Relaxed structures: TiAu2

The amount of Zr in strained TiAu2 was varied, by putting it in place of one Ti atom in cells of 27 and 15 atoms. In each cell the atoms and the lattice normal to the strained plane relaxed.

TiAu2 (I4/mmm), under -0.8% of biaxial strain in the (001) plane, spin-polarized, relaxed in PBEsol (Quantum ESPRESSO):
{"group": "I4/mmm", "cell": {"a": 3.386, "c": 8.514}, "sites": [["Au", "4e", 0, 0, 0.3354], ["Ti", "2a", 0, 0, 0]]}

Zr substituting for Ti in TiAu2 (I4/mmm), under -0.8% of biaxial strain in the (001) plane, 11.1% Zr, spin-polarized, relaxed in PBEsol (Quantum ESPRESSO):
{"group": "I4/mmm", "cell": {"a": 10.158, "c": 8.584}, "sites": [["Au", "4e", 0, 0, 0.3373], ["Au", "16m", 0.1683, 0.1683, 0.1651], ["Au", "16n", 0, 0.3326, 0.3352], ["Ti", "8h", 0.1665, 0.1665, 0.5], ["Ti", "8i", 0, 0.3362, 0], ["Zr", "2a", 0, 0, 0]]}

Zr substituting for Ti in TiAu2 (I4/mmm), under -0.8% of biaxial strain in the (001) plane, 20% Zr, spin-polarized, relaxed in PBEsol (Quantum ESPRESSO):
{"group": "I4/m", "cell": {"a": 7.571, "c": 8.638}, "sites": [["Au", "4e", 0, 0, 0.3365], ["Au", "16i", 0.1033, 0.3043, 0.1652], ["Ti", "8h", 0.0988, 0.2991, 0.5], ["Zr", "2a", 0, 0, 0]]}
